Relaxed structures from a DFT study of Sn on In's site in In2O3 (Ia-3)

They can include metastable forms and reference structures, such as a clean host or a free molecule. Learned potentials proposed many of the starting structures, and made any amorphous part.

A periodic cell (In31O48Sn, charge +1), relaxed in r2SCAN:
80
Lattice="0 0 -10.1568 0 10.1568 0 10.1568 0 0" pbc="T T T"
Sn 10.154 -0.001 -10.156
In 7.607 2.204 -10.155
In 2.545 2.895 -10.142
O 8.783 8.853 -9.266
O 3.664 1.347 -9.195
O 6.51 3.743 -9.187
O 1.418 6.447 -9.187
O 9.261 1.372 -8.857
O 0.962 3.664 -8.811
O 6.043 6.517 -8.824
O 4.08 8.743 -8.813
O 1.3 9.263 -8.788
O 6.446 0.971 -8.739
O 3.736 4.117 -8.727
O 8.81 6.076 -8.745
In 5.086 2.551 -7.959
In 0.002 7.607 -7.956
In 2.891 0.015 -7.612
In 2.198 5.086 -7.609
In 7.273 5.092 -7.618
In 7.955 10.152 -7.609
In 0.016 2.546 -7.264
In 5.062 7.614 -7.275
O 1.347 0.964 -6.494
O 8.821 4.111 -6.519
O 3.733 6.05 -6.499
O 6.413 9.184 -6.514
O 4.116 1.43 -6.422
O 6.05 3.66 -6.425
O 0.971 6.511 -6.416
O 9.183 8.736 -6.449
O 8.741 1.346 -6.078
O 6.495 6.422 -6.055
O 1.43 3.738 -6.041
O 3.64 8.823 -6.048
In 5.078 -0.001 -5.08
In 10.155 -0.001 -5.083
In 2.548 2.201 -5.074
In 7.614 2.883 -5.095
In 5.077 5.078 -5.081
In 10.155 5.08 -5.083
In 2.541 7.275 -5.069
In 7.606 7.955 -5.087
O 6.516 1.335 -4.114
O 3.659 3.734 -4.109
O 8.724 6.418 -4.121
O 1.413 8.811 -4.082
O 0.971 1.42 -3.713
O 9.183 3.647 -3.745
O 6.421 4.105 -3.663
O 4.103 6.497 -3.738
O 6.038 8.725 -3.741
O 8.808 9.195 -3.667
O 3.743 0.973 -3.648
O 1.334 6.046 -3.643
In 5.091 2.542 -2.885
In 10.136 7.61 -2.898
In 2.203 0.005 -2.552
In 7.954 5.073 -2.552
In 2.884 5.063 -2.544
In 7.261 10.138 -2.55
In 10.152 2.549 -2.204
In 5.07 7.606 -2.205
O 8.854 0.892 -1.372
O 1.345 4.081 -1.418
O 6.416 6.038 -1.434
O 9.194 6.492 -1.351
O 3.709 9.183 -1.423
O 6.076 1.414 -1.349
O 4.11 3.639 -1.337
O 0.893 8.786 -1.304
O 8.736 3.71 -0.976
O 3.644 6.413 -0.975
O 6.491 8.808 -0.965
O 1.37 1.301 -0.895
In 5.077 -0.001 -0.004
In 5.077 5.077 -0.003
In 10.155 5.078 -0.002
In 7.609 7.259 -0.02
In 2.549 7.953 -0.005

A periodic cell (In31O48Sn, charge +1), relaxed in r2SCAN:
80
Lattice="0 0 -10.1568 0 10.1568 0 10.1568 0 0" pbc="T T T"
O 6.502 3.739 -9.189
O 1.421 6.446 -9.181
O 8.765 8.816 -9.187
O 3.581 1.298 -9.135
O 9.186 1.421 -8.819
O 0.964 3.667 -8.818
O 6.033 6.514 -8.826
O 4.084 8.793 -8.769
O 6.405 0.973 -8.736
O 3.735 4.09 -8.735
O 8.807 6.049 -8.734
O 1.398 9.232 -8.685
In 5.089 2.551 -7.965
In 10.147 7.605 -7.951
Sn 2.903 -0.001 -7.619
In 7.96 -0.001 -7.62
In 2.196 5.078 -7.62
In 7.271 5.078 -7.62
In 10.147 2.55 -7.289
In 5.088 7.605 -7.276
O 1.398 0.924 -6.555
O 4.085 1.363 -6.471
O 8.807 4.107 -6.506
O 3.735 6.066 -6.505
O 6.404 9.183 -6.505
O 6.033 3.642 -6.413
O 0.965 6.488 -6.421
O 9.186 8.734 -6.421
O 8.766 1.339 -6.053
O 1.421 3.709 -6.058
O 6.503 6.416 -6.051
O 3.582 8.857 -6.105
In 2.54 2.2 -5.067
In 7.624 2.879 -5.08
In 5.083 5.085 -5.072
In 10.151 5.069 -5.078
In 2.52 7.261 -5.078
In 7.621 7.952 -5.075
In 5.089 10.147 -5.069
In 10.154 10.143 -5.073
O 6.504 1.338 -4.12
O 3.658 3.738 -4.117
O 8.733 6.416 -4.111
O 1.429 8.811 -4.106
O 0.972 1.417 -3.758
O 3.741 0.964 -3.674
O 9.187 3.648 -3.742
O 6.422 4.109 -3.657
O 1.335 6.04 -3.655
O 4.101 6.515 -3.744
O 6.041 8.726 -3.74
O 8.814 9.18 -3.65
In 5.085 2.545 -2.888
In -0.001 7.612 -2.877
In 7.277 -0.001 -2.542
In 2.877 5.078 -2.541
In 7.963 5.077 -2.541
In 2.199 10.156 -2.542
In 10.155 2.543 -2.206
In 5.084 7.611 -2.194
O 8.815 0.974 -1.432
O 1.335 4.115 -1.428
O 6.421 6.046 -1.426
O 3.741 9.192 -1.409
O 6.042 1.428 -1.343
O 4.101 3.641 -1.34
O 9.188 6.507 -1.341
O 0.971 8.738 -1.325
O 1.43 1.343 -0.977
O 8.734 3.74 -0.973
O 3.658 6.418 -0.966
O 6.505 8.817 -0.963
In 5.088 0.009 -0.015
In 10.154 0.012 -0.01
In 7.621 2.204 -0.009
In 2.521 2.895 -0.005
In 5.083 5.07 -0.011
In 10.151 5.087 -0.005
In 7.624 7.276 -0.003
In 2.539 7.954 -0.016

A periodic cell (In63O96Sn, charge +1), relaxed in r2SCAN:
160
Lattice="-10.1568 -10.1568 0 -10.1568 0 -10.1568 0 -10.1568 -10.1568" pbc="T T T"
O -11.526 -11.46 -19.42
O -14.261 -13.804 -18.976
O -16.573 -16.199 -18.879
In -13.037 -15.231 -17.776
In -12.357 -10.163 -17.762
In -15.242 -12.701 -17.429
In -10.138 -7.614 -17.419
O -16.576 -14.264 -16.655
O -13.895 -11.134 -16.662
O -8.81 -9.194 -16.657
O -16.199 -18.879 -16.573
O -14.264 -16.654 -16.575
O -11.127 -11.581 -16.602
O -18.879 -16.573 -16.199
O -13.809 -13.894 -16.206
O -11.575 -8.815 -16.228
In -12.701 -17.429 -15.242
In -15.234 -15.234 -15.234
In -17.776 -13.037 -15.231
In -12.699 -12.357 -15.232
In -10.153 -10.158 -15.232
In -7.611 -7.959 -15.226
O -13.804 -18.975 -14.26
O -16.655 -16.575 -14.264
O -11.578 -13.893 -14.267
O -8.732 -11.501 -14.266
O -13.804 -8.818 -14.271
O -11.133 -16.661 -13.896
O -16.206 -13.809 -13.895
O -14.267 -11.578 -13.893
O -9.184 -8.733 -13.895
O -11.122 -6.508 -13.899
O -13.894 -16.205 -13.809
O -18.976 -14.26 -13.804
O -8.819 -14.271 -13.804
O -11.498 -11.127 -13.823
O -6.414 -9.191 -13.805
In -15.231 -17.776 -13.037
In -10.156 -12.698 -13.036
In -17.429 -15.242 -12.701
In -12.357 -15.232 -12.699
In -13.037 -10.156 -12.698
In -7.96 -10.16 -12.694
In -2.894 -10.175 -12.699
In -12.354 -5.087 -12.702
In -10.163 -17.762 -12.357
In -15.232 -12.699 -12.357
In -5.087 -12.702 -12.355
In -10.153 -7.619 -12.353
O -8.815 -16.228 -11.575
O -13.893 -14.267 -11.578
O -16.602 -11.127 -11.581
O -6.418 -11.129 -11.58
O -11.496 -9.189 -11.584
O -8.812 -6.047 -11.581
O -11.46 -19.419 -11.526
O -11.127 -13.823 -11.498
O -9.189 -11.583 -11.496
O -19.42 -11.526 -11.459
O -14.266 -8.732 -11.501
O -4.085 -8.738 -11.498
O -6.041 -6.509 -11.494
O -11.118 -3.656 -11.503
O -11.581 -16.602 -11.127
O -16.661 -13.896 -11.134
O -6.508 -13.899 -11.122
O -13.823 -11.498 -11.127
O -3.656 -11.503 -11.119
O -8.729 -8.817 -11.124
O -11.579 -6.418 -11.129
In -10.158 -15.233 -10.153
In -12.698 -13.036 -10.156
In -17.762 -12.357 -10.164
In -7.619 -12.353 -10.153
In -15.233 -10.153 -10.158
In -10.156 -10.156 -10.156
In -5.08 -10.16 -10.155
In -12.694 -7.96 -10.16
In -7.615 -7.276 -10.157
In -10.155 -5.08 -10.16
In -5.078 -5.078 -10.156
In -12.699 -2.894 -10.175
In -7.614 -17.419 -10.138
In -2.551 -7.956 -10.149
O -8.733 -13.895 -9.184
O -11.584 -11.496 -9.189
O -16.657 -8.81 -9.194
O -6.49 -8.815 -9.186
O -13.805 -6.413 -9.191
O -3.652 -6.417 -9.179
O -8.732 -3.71 -9.186
O -0.894 -8.787 -8.854
O -9.195 -16.656 -8.81
O -14.272 -13.803 -8.819
O -16.228 -11.575 -8.815
O -6.047 -11.581 -8.812
O -11.124 -8.729 -8.817
O -9.186 -6.49 -8.815
O -8.853 -0.894 -8.787
O -11.502 -14.265 -8.732
O -8.816 -11.124 -8.729
O -13.895 -9.184 -8.733
O -3.711 -9.185 -8.732
O -6.42 -6.045 -8.735
O -11.498 -4.085 -8.738
In -10.16 -12.694 -7.96
In -15.226 -7.611 -7.958
In -5.081 -7.613 -7.955
In -10.15 -2.551 -7.956
In -7.959 -15.226 -7.611
In -12.353 -10.153 -7.619
In -7.276 -10.157 -7.615
In -17.419 -10.138 -7.614
In -7.956 -5.081 -7.614
In -2.884 -5.071 -7.612
In -10.157 -7.615 -7.277
In -5.082 -2.537 -7.276
O -13.899 -11.122 -6.508
O -8.815 -9.186 -6.49
O -1.337 -6.053 -6.509
O -11.494 -6.042 -6.509
O -6.419 -4.107 -6.504
O -9.191 -13.804 -6.414
O -11.129 -11.579 -6.418
O -6.045 -8.735 -6.42
O -4.107 -6.504 -6.418
O -9.18 -3.652 -6.417
O -6.509 -1.338 -6.053
O -6.509 -11.495 -6.042
O -11.581 -8.812 -6.047
O -8.735 -6.42 -6.046
O -3.658 -3.737 -6.049
In -12.702 -12.354 -5.088
In -10.16 -10.154 -5.08
In -5.078 -10.156 -5.078
In -7.614 -7.956 -5.081
In -2.537 -7.276 -5.082
In -10.157 -5.078 -5.078
In -5.079 -5.078 -5.079
In 0 -5.078 -5.078
In -7.612 -2.884 -5.071
In -5.078 0 -5.078
O -8.738 -11.498 -4.085
O -6.504 -6.418 -4.107
O -1.434 -3.74 -4.114
O -11.503 -11.118 -3.656
O -6.417 -9.179 -3.652
O -9.186 -8.732 -3.711
O -3.737 -6.049 -3.658
O -6.049 -3.659 -3.738
O -4.114 -1.434 -3.74
In -10.175 -12.699 -2.894
In -5.071 -7.612 -2.884
In -7.956 -10.149 -2.551
In -7.276 -5.082 -2.537
O -3.74 -4.114 -1.434
O -6.052 -6.509 -1.337
O -8.787 -8.853 -0.894
In -5.078 -5.078 0
Sn 0 0 0.001

A periodic cell (In31O48Sn, charge +1), relaxed in HSE06:
80
Lattice="0 0 -10.1568 0 10.1568 0 10.1568 0 0" pbc="T T T"
In 2.542 2.89 -10.139
O 8.789 8.858 -9.268
O 3.671 1.35 -9.194
O 6.508 3.737 -9.187
O 1.417 6.45 -9.184
O 9.266 1.367 -8.859
O 0.965 3.673 -8.809
O 6.049 6.512 -8.825
O 4.076 8.744 -8.811
O 1.299 9.267 -8.79
O 6.448 0.975 -8.741
O 3.736 4.114 -8.733
O 8.806 6.077 -8.748
In 5.083 2.548 -7.957
In 0 7.611 -7.965
In 2.89 0.021 -7.617
In 2.201 5.084 -7.61
In 7.273 5.087 -7.618
In 7.958 10.155 -7.614
In 0.019 2.543 -7.269
In 5.069 7.616 -7.278
O 1.349 0.966 -6.487
O 8.821 4.106 -6.515
O 3.734 6.056 -6.499
O 9.181 8.739 -6.453
O 6.417 9.185 -6.511
O 4.113 1.427 -6.422
O 6.054 3.66 -6.424
O 0.97 6.508 -6.422
O 8.744 1.348 -6.081
O 6.495 6.421 -6.058
O 3.642 8.82 -6.053
O 1.426 3.736 -6.045
In 5.076 0 -5.082
In 10.156 0.001 -5.079
In 2.549 2.202 -5.074
In 7.615 2.881 -5.09
In 5.077 5.077 -5.082
In 10.156 5.077 -5.08
In 2.539 7.273 -5.07
In 7.605 7.955 -5.089
O 6.511 1.334 -4.109
O 3.659 3.735 -4.103
O 8.728 6.421 -4.117
O 1.41 8.808 -4.082
O 0.975 1.419 -3.709
O 9.183 3.647 -3.74
O 6.42 4.101 -3.663
O 4.102 6.495 -3.737
O 6.041 8.73 -3.739
O 8.805 9.189 -3.675
O 3.736 0.971 -3.65
O 1.333 6.05 -3.647
In 5.086 2.539 -2.885
In 10.137 7.613 -2.891
In 7.955 5.069 -2.553
In 2.192 0 -2.547
In 2.879 5.07 -2.543
In 7.266 10.137 -2.545
In 10.154 2.545 -2.198
In 5.07 7.607 -2.204
O 8.855 0.891 -1.37
O 6.076 1.411 -1.351
O 1.348 4.078 -1.414
O 6.421 6.042 -1.429
O 9.188 6.484 -1.353
O 3.706 9.182 -1.421
O 4.105 3.645 -1.338
O 0.889 8.788 -1.303
O 8.738 3.706 -0.976
O 3.647 6.418 -0.975
O 6.483 8.807 -0.969
O 1.368 1.302 -0.893
Sn 0 0 -0.004
In 5.077 -0.001 -0.002
In 7.61 2.193 -0.001
In -0.001 5.079 -0.003
In 5.077 5.078 -0.003
In 7.612 7.269 -0.021
In 2.544 7.961 -0.006

A periodic cell (In31O48Sn, net moment 1 μB), relaxed in HSE06:
80
Lattice="0 0 -10.1568 0 10.1568 0 10.1568 0 0" pbc="T T T"
In 2.545 2.89 -10.147
O 8.786 8.853 -9.268
O 3.668 1.347 -9.2
O 6.507 3.739 -9.192
O 1.42 6.445 -9.189
O 9.26 1.367 -8.864
O 0.965 3.665 -8.816
O 8.808 6.075 -8.753
O 6.048 6.511 -8.829
O 4.079 8.742 -8.818
O 1.3 9.258 -8.793
O 6.447 0.974 -8.745
O 3.738 4.113 -8.735
In 5.085 2.547 -7.963
In 0.002 7.604 -7.965
In 2.892 0.016 -7.62
In 2.201 5.082 -7.615
In 7.274 5.087 -7.625
In 7.955 10.152 -7.615
In 0.017 2.543 -7.273
In 5.066 7.614 -7.283
O 1.348 0.964 -6.497
O 8.82 4.106 -6.522
O 3.734 6.052 -6.504
O 9.18 8.735 -6.455
O 6.414 9.181 -6.516
O 4.114 1.427 -6.427
O 6.054 3.66 -6.43
O 0.973 6.506 -6.424
O 8.744 1.345 -6.086
O 6.494 6.419 -6.063
O 3.643 8.819 -6.057
O 1.429 3.736 -6.05
In 2.549 2.2 -5.08
In 7.615 2.879 -5.098
In -0.001 5.076 -5.087
In 5.077 5.076 -5.087
In 2.54 7.272 -5.076
In 7.606 7.952 -5.094
In -0.001 10.155 -5.086
In 5.078 10.155 -5.087
O 6.514 1.333 -4.116
O 3.66 3.733 -4.11
O 8.726 6.416 -4.124
O 1.412 8.806 -4.087
O 3.741 0.971 -3.657
O 0.975 1.417 -3.718
O 9.182 3.647 -3.75
O 6.421 4.099 -3.671
O 1.335 6.047 -3.651
O 4.101 6.493 -3.743
O 6.041 8.725 -3.747
O 8.807 9.188 -3.677
In 5.089 2.538 -2.891
In 10.137 7.608 -2.901
In 2.2 0.001 -2.557
In 7.954 5.069 -2.558
In 7.264 10.135 -2.553
In 2.881 5.065 -2.549
In 10.153 2.547 -2.21
In 5.072 7.604 -2.21
O 8.856 0.894 -1.379
O 6.077 1.41 -1.356
O 1.347 4.077 -1.421
O 6.418 6.039 -1.438
O 9.191 6.486 -1.357
O 3.71 9.178 -1.429
O 4.107 3.64 -1.344
O 0.896 8.784 -1.309
O 8.736 3.707 -0.984
O 3.648 6.413 -0.982
O 6.489 8.806 -0.974
O 1.37 1.299 -0.905
In 7.607 2.198 -0.005
In -0.001 5.076 -0.007
In 5.078 5.076 -0.009
In 7.611 7.262 -0.027
In 2.549 7.954 -0.011
Sn 0 10.153 -0.009
In 5.078 10.154 -0.008

A periodic cell (In31O48Sn, charge +1), relaxed in DD-RSH-CAM:
80
Lattice="0 0 -10.1568 0 10.1568 0 10.1568 0 0" pbc="T T T"
In 2.542 2.891 -10.138
O 8.8 8.857 -9.27
O 3.678 1.355 -9.192
O 6.501 3.732 -9.186
O 1.412 6.455 -9.182
O 9.268 1.355 -8.857
O 0.967 3.68 -8.805
O 8.802 6.08 -8.755
O 6.052 6.505 -8.821
O 4.073 8.75 -8.807
O 1.3 9.269 -8.801
O 6.454 0.977 -8.747
O 3.732 4.112 -8.739
In 5.083 2.548 -7.958
In 0 7.61 -7.967
In 2.892 0.021 -7.617
In 2.2 5.084 -7.609
In 7.272 5.086 -7.618
In 7.96 10.156 -7.613
In 0.019 2.543 -7.268
In 5.069 7.616 -7.277
O 1.353 0.968 -6.48
O 8.817 4.104 -6.508
O 3.73 6.058 -6.493
O 9.18 8.745 -6.458
O 6.422 9.183 -6.504
O 4.111 1.421 -6.426
O 6.056 3.665 -6.428
O 0.972 6.501 -6.427
O 8.751 1.352 -6.083
O 6.489 6.425 -6.06
O 3.649 8.816 -6.055
O 1.419 3.732 -6.047
In 5.076 0 -5.082
In 10.156 0.001 -5.079
In 2.549 2.201 -5.074
In 7.615 2.882 -5.089
In 5.076 5.077 -5.082
In 10.156 5.077 -5.08
In 2.539 7.271 -5.07
In 7.605 7.956 -5.089
O 6.504 1.338 -4.107
O 3.664 3.732 -4.101
O 8.735 6.425 -4.115
O 1.404 8.803 -4.08
O 3.731 0.972 -3.656
O 0.976 1.413 -3.704
O 9.181 3.653 -3.735
O 6.423 4.099 -3.669
O 1.337 6.052 -3.654
O 4.1 6.49 -3.734
O 6.043 8.736 -3.734
O 8.8 9.187 -3.681
In 5.085 2.539 -2.886
In 10.137 7.613 -2.893
In 7.956 5.069 -2.553
In 2.19 0 -2.548
In 2.881 5.071 -2.543
In 7.265 10.137 -2.545
In 10.155 2.546 -2.196
In 5.07 7.607 -2.203
O 8.854 0.889 -1.36
O 6.079 1.405 -1.355
O 1.352 4.076 -1.407
O 6.425 6.044 -1.423
O 9.185 6.478 -1.357
O 3.7 9.181 -1.415
O 4.103 3.652 -1.343
O 0.887 8.799 -1.304
O 8.744 3.701 -0.977
O 3.653 6.423 -0.976
O 6.477 8.802 -0.971
O 1.357 1.303 -0.891
Sn 0 0 -0.005
In 5.077 -0.001 -0.002
In 7.609 2.191 -0.002
In 0 5.079 -0.004
In 5.077 5.078 -0.003
In 7.612 7.268 -0.022
In 2.544 7.964 -0.005

A periodic cell (In31O48Sn, net moment 1 μB), relaxed in DD-RSH-CAM:
80
Lattice="0 0 -10.1568 0 10.1568 0 10.1568 0 0" pbc="T T T"
In 2.545 2.891 -10.146
O 8.796 8.852 -9.27
O 3.674 1.351 -9.198
O 6.501 3.734 -9.19
O 1.413 6.451 -9.187
O 9.262 1.356 -8.863
O 6.452 0.975 -8.752
O 0.968 3.672 -8.812
O 8.803 6.078 -8.759
O 6.05 6.505 -8.825
O 4.076 8.748 -8.813
O 1.301 9.259 -8.804
O 3.733 4.11 -8.742
In 5.085 2.547 -7.964
In 0 7.604 -7.966
In 2.893 0.017 -7.62
In 2.2 5.082 -7.616
In 7.273 5.086 -7.625
In 7.956 10.153 -7.615
In 0.018 2.543 -7.272
In 5.067 7.614 -7.282
O 1.352 0.966 -6.491
O 8.816 4.104 -6.515
O 3.731 6.054 -6.498
O 9.179 8.742 -6.461
O 6.419 9.179 -6.51
O 4.112 1.421 -6.431
O 6.056 3.666 -6.434
O 0.974 6.499 -6.428
O 8.751 1.349 -6.088
O 1.423 3.732 -6.052
O 6.488 6.423 -6.066
O 3.649 8.815 -6.059
In 2.549 2.199 -5.08
In 7.615 2.881 -5.098
In -0.001 5.076 -5.087
In 5.077 5.076 -5.087
In 2.54 7.27 -5.077
In 7.606 7.953 -5.094
In 0 10.155 -5.086
In 5.078 10.155 -5.087
O 6.507 1.337 -4.113
O 3.666 3.729 -4.108
O 8.732 6.42 -4.122
O 1.405 8.802 -4.085
O 3.736 0.973 -3.663
O 0.977 1.411 -3.712
O 9.18 3.653 -3.745
O 6.425 4.097 -3.677
O 1.339 6.049 -3.658
O 4.099 6.487 -3.739
O 6.043 8.731 -3.742
O 8.803 9.185 -3.683
In 5.089 2.538 -2.892
In 10.136 7.608 -2.902
In 2.199 0 -2.558
In 7.955 5.069 -2.558
In 7.263 10.135 -2.553
In 2.883 5.065 -2.549
In 10.154 2.548 -2.208
In 5.072 7.604 -2.209
O 8.855 0.893 -1.368
O 6.08 1.403 -1.361
O 1.351 4.075 -1.414
O 6.422 6.041 -1.432
O 9.189 6.479 -1.361
O 3.704 9.177 -1.422
O 4.105 3.647 -1.348
O 0.894 8.795 -1.311
O 8.743 3.702 -0.986
O 3.655 6.418 -0.983
O 6.482 8.802 -0.976
O 1.359 1.3 -0.904
In 7.606 2.197 -0.006
In -0.001 5.076 -0.007
In 5.078 5.076 -0.009
In 7.611 7.261 -0.028
In 2.549 7.956 -0.01
Sn 0 10.153 -0.009
In 5.078 10.154 -0.008
